Relaxed structures: TiSi3C4

In TiSi3C4, every Ti atom was replaced by Ge, Zr or Hf. Each began in the structure of TiSi3C4, and the atoms and the lattice relaxed within its symmetry.

TiSi3C4 (P-4m2), relaxed in LDA (Quantum ESPRESSO):
{"group": "P-4m2", "cell": {"a": 3.105, "c": 8.916}, "sites": [["C", "2g", 0, 0.5, 0.1407], ["C", "2g", 0, 0.5, 0.6198], ["Si", "1d", 0, 0, 0.5], ["Si", "2f", 0.5, 0.5, 0.2583], ["Ti", "1a", 0, 0, 0]]}

TiSi3C4 (P-4m2), relaxed in mBEEF (VASP):
{"group": "P-4m2", "cell": {"a": 3.123, "c": 8.967}, "sites": [["C", "2g", 0, 0.5, 0.1417], ["C", "2g", 0, 0.5, 0.6195], ["Si", "1d", 0, 0, 0.5], ["Si", "2f", 0.5, 0.5, 0.2591], ["Ti", "1a", 0, 0, 0]]}

GeSi3C4 (P-4m2), relaxed in r2SCAN (our DFT code):
{"group": "P-4m2", "cell": {"a": 3.118, "c": 8.812}, "sites": [["C", "2g", 0, 0.5, 0.1342], ["C", "2g", 0, 0.5, 0.6226], ["Ge", "1a", 0, 0, 0], ["Si", "1d", 0, 0, 0.5], ["Si", "2f", 0.5, 0.5, 0.2549]]}

GeSi3C4 (P-4m2), relaxed in PBEsol (our DFT code):
{"group": "P-4m2", "cell": {"a": 3.119, "c": 8.809}, "sites": [["C", "2g", 0, 0.5, 0.1342], ["C", "2g", 0, 0.5, 0.6226], ["Ge", "1a", 0, 0, 0], ["Si", "1d", 0, 0, 0.5], ["Si", "2f", 0.5, 0.5, 0.255]]}

GeSi3C4 (P-4m2), relaxed in LDA (Quantum ESPRESSO):
{"group": "P-4m2", "cell": {"a": 3.098, "c": 8.75}, "sites": [["C", "2g", 0, 0.5, 0.134], ["C", "2g", 0, 0.5, 0.6226], ["Ge", "1a", 0, 0, 0], ["Si", "1d", 0, 0, 0.5], ["Si", "2f", 0.5, 0.5, 0.2549]]}

GeSi3C4 (P-4m2), relaxed in mBEEF (VASP):
{"group": "P-4m2", "cell": {"a": 3.111, "c": 8.777}, "sites": [["C", "2g", 0, 0.5, 0.1338], ["C", "2g", 0, 0.5, 0.6227], ["Ge", "1a", 0, 0, 0], ["Si", "1d", 0, 0, 0.5], ["Si", "2f", 0.5, 0.5, 0.2548]]}

ZrSi3C4 (P-4m2), relaxed in LDA (Quantum ESPRESSO):
{"group": "P-4m2", "cell": {"a": 3.164, "c": 9.147}, "sites": [["C", "2g", 0, 0.5, 0.1553], ["C", "2g", 0, 0.5, 0.6149], ["Si", "1d", 0, 0, 0.5], ["Si", "2f", 0.5, 0.5, 0.2677], ["Zr", "1a", 0, 0, 0]]}

ZrSi3C4 (P-4m2), relaxed in mBEEF (VASP):
{"group": "P-4m2", "cell": {"a": 3.183, "c": 9.196}, "sites": [["C", "2g", 0, 0.5, 0.1554], ["C", "2g", 0, 0.5, 0.6149], ["Si", "1d", 0, 0, 0.5], ["Si", "2f", 0.5, 0.5, 0.2681], ["Zr", "1a", 0, 0, 0]]}

HfSi3C4 (P-4m2), relaxed in LDA (Quantum ESPRESSO):
{"group": "P-4m2", "cell": {"a": 3.164, "c": 9.11}, "sites": [["C", "2g", 0, 0.5, 0.1533], ["C", "2g", 0, 0.5, 0.6155], ["Hf", "1a", 0, 0, 0], ["Si", "1d", 0, 0, 0.5], ["Si", "2f", 0.5, 0.5, 0.2667]]}

HfSi3C4 (P-4m2), relaxed in mBEEF (VASP):
{"group": "P-4m2", "cell": {"a": 3.176, "c": 9.137}, "sites": [["C", "2g", 0, 0.5, 0.1522], ["C", "2g", 0, 0.5, 0.6159], ["Hf", "1a", 0, 0, 0], ["Si", "1d", 0, 0, 0.5], ["Si", "2f", 0.5, 0.5, 0.2662]]}

HfSi3C4 (P-4m2), held on the lattice of TiSi3C4, relaxed in LDA (Quantum ESPRESSO):
{"group": "P-4m2", "cell": {"a": 3.105, "c": 8.916}, "sites": [["C", "2g", 0, 0.5, 0.1544], ["C", "2g", 0, 0.5, 0.6152], ["Hf", "1a", 0, 0, 0], ["Si", "1d", 0, 0, 0.5], ["Si", "2f", 0.5, 0.5, 0.2673]]}

HfSi3C4 (P-4m2), held on the lattice of TiSi3C4, relaxed in mBEEF (VASP):
{"group": "P-4m2", "cell": {"a": 3.123, "c": 8.967}, "sites": [["C", "2g", 0, 0.5, 0.1532], ["C", "2g", 0, 0.5, 0.6156], ["Hf", "1a", 0, 0, 0], ["Si", "1d", 0, 0, 0.5], ["Si", "2f", 0.5, 0.5, 0.2667]]}
